Relaxed structures: C11H15CuCl2N2O2

Hydrostatic pressure was applied to C11H15CuCl2N2O2. The atoms and the lattice relaxed at each pressure.

C11H15CuCl2N2O2 (P1), relaxed in rVV10 (Quantum ESPRESSO) (doubtful: two programs disagree under rVV10):
33
Lattice="5.7909 -0.0264 -0.1819 1.8243 5.8558 0.0968 1.593 1.867 9.3289" pbc="T T T"
C 3.244 2.525 0.015
C 2.104 1.766 0.254
Cl 5.848 4.742 0.608
H 3.674 3.094 0.844
N 6.123 0.913 1.43
C 1.475 1.664 1.597
H 6.187 6.295 2.489
O 1.988 2.225 2.593
C 5.405 0.651 2.686
H 5.326 2.829 2.941
H 1.802 4.441 2.938
H 4.086 5.412 3.063
C 7.766 5.231 3.48
C 5.295 1.928 3.584
H 3.328 2.012 3.753
C 3.473 5.275 3.97
H 6.141 1.973 4.287
O 4.101 1.9 4.371
H 3.751 4.302 4.407
H 5.891 4.842 4.531
C 6.968 4.889 4.741
H 3.747 6.06 4.695
H 7.298 3.908 5.129
H 7.121 5.637 5.537
H 5.185 3.537 6.066
H 3.157 2.237 6.63
C 4.788 3.604 7.077
C 3.641 2.867 7.378
Cl 2.981 6.826 7.383
H 6.281 4.989 7.844
C 5.391 4.388 8.061
N 3.11 2.902 8.614
Cu 7.327 1.885 9.065

C11H15CuCl2N2O2 (P1), at 1 GPa, relaxed in r2SCAN+D3(BJ) (our DFT code) (doubtful: two programs disagree under rVV10):
33
Lattice="5.688 0.0042 -0.2098 1.8227 5.7757 0.1278 1.5238 1.9157 9.141" pbc="T T T"
C 3.199 2.529 0.032
C 2.06 1.783 0.247
Cl 5.77 4.738 0.567
H 3.613 3.093 0.857
N 5.971 0.972 1.35
C 1.422 1.679 1.571
H 6.052 6.279 2.448
C 5.265 0.702 2.597
O 1.924 2.214 2.565
H 5.194 2.857 2.898
H 1.764 4.403 2.873
H 4.03 5.365 2.985
C 7.631 5.204 3.386
C 5.175 1.95 3.513
H 3.249 2.001 3.722
C 3.432 5.223 3.886
H 6.023 1.98 4.195
O 4.016 1.895 4.312
H 3.706 4.257 4.309
H 5.787 4.799 4.443
C 6.853 4.85 4.642
H 3.71 5.992 4.609
H 7.19 3.878 5.01
H 7.009 5.585 5.431
H 5.12 3.542 5.946
H 3.095 2.279 6.476
C 4.707 3.632 6.936
C 3.558 2.911 7.216
Cl 2.945 6.827 7.253
H 6.186 5.005 7.701
C 5.297 4.422 7.91
N 3.007 2.966 8.429
Cu 7.148 1.999 8.835

C11H15CuCl2N2O2 (P1), at 2 GPa, relaxed in r2SCAN+D3(BJ) (our DFT code) (doubtful: two programs disagree under rVV10):
33
Lattice="5.6164 0.029 -0.2526 1.8249 5.7001 0.1603 1.4397 1.973 9.0263" pbc="T T T"
C 3.161 2.554 0.02
C 2.022 1.812 0.234
Cl 5.688 4.707 0.543
H 3.561 3.128 0.845
N 5.849 1.035 1.28
C 1.373 1.713 1.549
H 4.118 0.553 2.254
C 5.155 0.747 2.526
O 1.87 2.245 2.548
H 1.738 4.357 2.844
H 5.075 2.892 2.864
H 3.996 5.322 2.947
C 7.534 5.171 3.325
C 5.076 1.976 3.464
H 3.152 2 3.7
C 3.407 5.165 3.851
H 5.937 2.001 4.128
O 3.929 1.892 4.278
H 3.684 4.195 4.257
H 5.712 4.764 4.396
C 6.779 4.79 4.583
H 3.686 5.924 4.583
H 7.106 3.803 4.917
H 6.958 5.499 5.39
H 5.058 3.564 5.849
H 3.028 2.313 6.367
C 4.625 3.678 6.825
C 3.472 2.963 7.102
Cl 2.867 6.81 7.158
H 6.083 5.069 7.586
C 5.194 4.486 7.793
N 2.9 3.041 8.302
Cu 6.969 2.103 8.657

C11H15CuCl2N2O2 (P1), at 2 GPa, relaxed in rVV10 (Quantum ESPRESSO) (doubtful: two programs disagree under rVV10):
33
Lattice="5.6373 0.0392 -0.2661 1.8423 5.7177 0.1785 1.4285 2.0149 9.0632" pbc="T T T"
C 3.171 2.586 0.009
C 2.028 1.833 0.228
Cl 5.678 4.71 0.555
H 3.573 3.176 0.837
N 5.868 1.064 1.283
C 1.376 1.74 1.552
H 5.965 6.281 2.432
C 5.168 0.77 2.534
O 1.879 2.292 2.558
H 5.067 2.931 2.87
H 1.762 4.374 2.874
H 4.03 5.358 2.977
C 7.576 5.204 3.354
C 5.079 2.006 3.478
H 3.128 2.028 3.714
C 3.438 5.196 3.891
H 5.951 2.042 4.147
O 3.922 1.914 4.307
H 3.725 4.217 4.298
H 5.74 4.782 4.427
C 6.818 4.806 4.616
H 3.72 5.963 4.632
H 7.146 3.804 4.944
H 6.997 5.511 5.443
H 5.083 3.614 5.859
H 3.037 2.342 6.379
C 4.639 3.73 6.841
C 3.48 3.006 7.12
Cl 2.848 6.844 7.166
H 6.094 5.153 7.604
C 5.201 4.556 7.812
N 2.9 3.09 8.326
Cu 6.964 2.145 8.67

C11H15CuCl2N2O2 (P1), at 4 GPa, relaxed in r2SCAN+D3(BJ) (our DFT code) (doubtful: two programs disagree under rVV10):
33
Lattice="5.5132 0.059 -0.2988 1.8225 5.599 0.2013 1.3429 2.0384 8.8692" pbc="T T T"
C 3.117 2.573 0.009
C 1.978 1.835 0.215
Cl 5.565 4.649 0.526
H 3.501 3.158 0.833
N 5.689 1.104 1.196
C 1.319 1.741 1.52
H 3.966 0.616 2.174
C 5.005 0.806 2.438
O 1.815 2.267 2.523
H 4.917 2.941 2.817
H 1.703 4.299 2.805
H 3.95 5.272 2.9
C 7.396 5.129 3.251
C 4.944 2.012 3.397
H 3.032 2 3.674
C 3.369 5.105 3.806
H 5.821 2.033 4.037
O 3.822 1.896 4.237
H 3.649 4.133 4.199
H 5.594 4.711 4.33
C 6.661 4.719 4.506
H 3.65 5.854 4.548
H 6.98 3.72 4.804
H 6.856 5.401 5.33
H 4.98 3.572 5.723
H 2.947 2.333 6.224
C 4.524 3.716 6.682
C 3.368 3.006 6.95
Cl 2.761 6.758 7.034
H 5.962 5.131 7.431
C 5.073 4.548 7.637
N 2.771 3.115 8.131
Cu 6.742 2.211 8.431

C11H15CuCl2N2O2 (P1), at 4 GPa, relaxed in rVV10 (Quantum ESPRESSO) (doubtful: two programs disagree under rVV10):
33
Lattice="5.5386 0.0662 -0.3109 1.8384 5.6224 0.2202 1.3344 2.0819 8.9189" pbc="T T T"
C 3.127 2.604 -0.001
C 1.985 1.854 0.212
Cl 5.559 4.66 0.546
H 3.511 3.207 0.825
N 5.713 1.131 1.202
C 1.323 1.77 1.525
H 3.975 0.624 2.179
C 5.023 0.827 2.45
O 1.824 2.316 2.534
H 4.911 2.978 2.821
H 1.727 4.322 2.841
H 3.982 5.317 2.935
C 7.442 5.168 3.286
C 4.951 2.042 3.412
H 3.013 2.026 3.69
C 3.399 5.142 3.852
H 5.84 2.076 4.057
H 3.69 4.161 4.245
O 3.82 1.918 4.268
H 5.626 4.736 4.366
C 6.704 4.741 4.544
H 3.683 5.899 4.603
H 7.023 3.728 4.836
H 6.901 5.42 5.388
H 5.01 3.616 5.749
H 2.962 2.355 6.254
C 4.541 3.765 6.714
C 3.381 3.044 6.985
Cl 2.749 6.795 7.063
H 5.976 5.214 7.461
C 5.083 4.618 7.67
N 2.775 3.161 8.172
Cu 6.743 2.254 8.463
